Relaxed structures: Fe5CoPt2

One point defect at a time was put into Fe5CoPt2: Co vacancy; Fe-on-Pt antisite. The perfect cell has 32 atoms. Its lattice was held, and the atoms relaxed.

A neutral Co vacancy in Fe5CoPt2 (I4/mmm), 32-atom cell, spin-polarized, relaxed in PBEsol:
{"group": "I4/mmm", "cell": {"a": 7.358, "c": 14.522}, "sites": [["Co", "2a", 0, 0, 0], ["Co", "4d", 0, 0.5, 0.25], ["Fe", "4c", 0, 0.5, 0], ["Fe", "4e", 0, 0, 0.2517], ["Fe", "16n", 0, 0.2496, 0.1252], ["Fe", "16n", 0, 0.2503, 0.3756], ["Pt", "8f", 0.25, 0.25, 0.25], ["Pt", "8h", 0.2475, 0.2475, 0.5]]}

A neutral Fe-on-Pt antisite in Fe5CoPt2 (I4/mmm), 32-atom cell, spin-polarized, relaxed in PBEsol:
{"group": "Fmmm", "cell": {"a": 10.406, "b": 10.406, "c": 14.522}, "sites": [["Co", "8d", 0.25, 0, 0.25], ["Co", "8h", 0, 0.247, 0.5], ["Fe", "4b", 0, 0, 0.5], ["Fe", "8c", 0, 0.25, 0.25], ["Fe", "8g", 0.2464, 0, 0.5], ["Fe", "32p", 0.1231, 0.1234, 0.3768], ["Fe", "32p", 0.1252, 0.1254, 0.1248], ["Pt", "4a", 0, 0, 0], ["Pt", "8e", 0.25, 0.25, 0], ["Pt", "8f", 0.25, 0.25, 0.25], ["Pt", "8i", 0, 0, 0.2499]]}
